Crystal record: Pb4SnTe2S3 (C2/m)

Pb4SnTe2S3 was derived from Pb4SnTe5 (C2/m; itself made from PbTe by substitution) by replacing 60% of the Te by S in an ordered pattern.

How was it computed?
PBEsol: plane-wave DFT (VASP), gave the structure
GLLB-SC: DFT with a model potential (GPAW), at the PBEsol geometry
MACE-MPA-0: machine-learned potential, relaxed for itself

Computing times, on virtual CPUs of a shared server
Method | k-points | One run
PBEsol (VASP) | 6×6×6 | not given
GLLB-SC (GPAW) | 6×6×6 | 2.2 min on 8 CPUs
PBE0 (VASP) | 3×3×3 | not given
MACE-MPA-0 | n/a | under 1 s on 1 CPU
One run is the wall time to compute the 10-atom cell from scratch, at fixed geometry with those k-points, plus any analysis of its bands, orbitals and charges, which differs between methods.

Spin-orbit coupling is left out of the properties listed below, though the crystal holds Pb and Te. The formation energy's elemental references include the S8 molecule.

Where are the atoms?
data_Pb4SnTe2S3
_symmetry_space_group_name_H-M 'C2/m'
_symmetry_Int_Tables_number 12
_cell_length_a 14.181
_cell_length_b 4.298
_cell_length_c 10.618
_cell_angle_alpha 90
_cell_angle_beta 119.55
_cell_angle_gamma 90
loop_
_atom_site_label
_atom_site_fract_x
_atom_site_fract_y
_atom_site_fract_z
Sn1 0 0 0.5
S1 0 0 0
S2 0.4004 0 0.5817
Te1 0.7946 0 0.1957
Pb1 0.4184 0 0.1071
Pb2 0.1929 0 0.3138

What does the calculation predict?
Method | Band gap (eV) | Formation energy (eV/atom) | Volume per atom (Å³) | Bulk modulus (GPa)
PBEsol | 0.10 | −0.432 | 28.15 | n/a
GLLB-SC | 0.60 | n/a | n/a | n/a
MACE-MPA-0 | n/a | −0.443 | 29.98 | 41

What is known of its stability?
At 0 K, MACE-MPA-0 finds it unstable, with imaginary vibration at the zone centre (down to 69i cm⁻¹). Its PBEsol energy of mixing from Pb4SnTe5 and Pb4SnS5 in the C2/m structure is +29 meV/atom.